Relaxed structures: HgZnSeTe

In HgZnSeTe, every Zn atom was replaced by Mg or Cd. Each began in the structure of HgZnSeTe, and the atoms and the lattice relaxed within its symmetry.

HgZnSeTe (R3m), unstable to distortion according to a learned potential, relaxed in PBEsol (GPAW):
{"group": "R3m", "cell": {"a": 3.947, "c": 20.193}, "sites": [["Hg", "3a", 0, 0, 0.9954], ["Se", "3a", 0, 0, 0.2398], ["Te", "3a", 0, 0, 0.7572], ["Zn", "3a", 0, 0, 0.5076]]}

HgMgSeTe (R3m), unstable to distortion according to a learned potential, relaxed in PBEsol (GPAW):
{"group": "R3m", "cell": {"a": 4.076, "c": 20.34}, "sites": [["Hg", "3a", 0, 0, 0.9966], ["Mg", "3a", 0, 0, 0.51], ["Se", "3a", 0, 0, 0.2428], ["Te", "3a", 0, 0, 0.7506]]}

HgCdSeTe (R3m), unstable to distortion according to a learned potential, relaxed in PBEsol (GPAW):
{"group": "R3m", "cell": {"a": 4.101, "c": 20.461}, "sites": [["Cd", "3a", 0, 0, 0.5065], ["Hg", "3a", 0, 0, 0.9957], ["Se", "3a", 0, 0, 0.2469], ["Te", "3a", 0, 0, 0.7508]]}

HgCdSeTe (R3m), held on the lattice of HgZnSeTe, relaxed in PBEsol (GPAW):
{"group": "R3m", "cell": {"a": 3.947, "c": 20.192}, "sites": [["Cd", "3a", 0, 0, 0.4938], ["Hg", "3a", 0, 0, 0.0048], ["Se", "3a", 0, 0, 0.7525], ["Te", "3a", 0, 0, 0.2489]]}
